Crystal record: SrV2 (P4332)

SrV2 was built from SrSi2 (P4332) by replacing Si by V.

The geometry is from PBE (VASP, 500 eV cutoff) under symmetry constraints. Single-point runs followed with r2SCAN (VASP).

Computing times, on virtual CPUs of a shared server
Method | k-points | Work | Runs | Total CPU time
PBE (VASP) | 4×4×4 or 5×5×5 | 3 cells of 12 atoms, relaxed | 17 | 81 min
r2SCAN (VASP) | 4×4×4 or 5×5×5 | 3 cells of 12 atoms, fixed geometry | 11 | 74 min
This crystal was computed as one of a series. A total includes any relaxation, mostly from another method's geometry, and further runs for band edges, spin states, other properties or references, whose cells and meshes can differ.

A machine-learned potential finds that this structure, once disturbed, distorts and gains at least 309 meV per atom. The density of states is a broadened average over interpolated bands, and can be 20% or more from the value at the Fermi level itself. Bulk SrV2 was computed with parallel spins. At its relaxed geometry under PBE, one antiparallel start ends about 50 meV per magnetic atom lower, so the moment, gap and stability given are not the ground state's.

Property | PBE | r2SCAN
Formation energy (eV/atom) | 1.081 | n/a
Spin moment per atom (μB) | 0.38 | 0.74
Volume per atom (Å³) | 23.82 | n/a
Density of states within 0.4 eV of E_F (states/eV per atom) | 1.54 | 1.10

It has no band gap in PBE, and the states at the Fermi level are mainly V d.

In PBE it is unstable against its elements.

{"space_group": "P4332 (No. 212)", "abc_angstrom": [6.588, 6.588, 6.588], "angles": [90, 90, 90], "sites": [["V", "8c", 0.151, 0.349, 0.651], ["Sr", "4a", 0.125, 0.125, 0.125]]}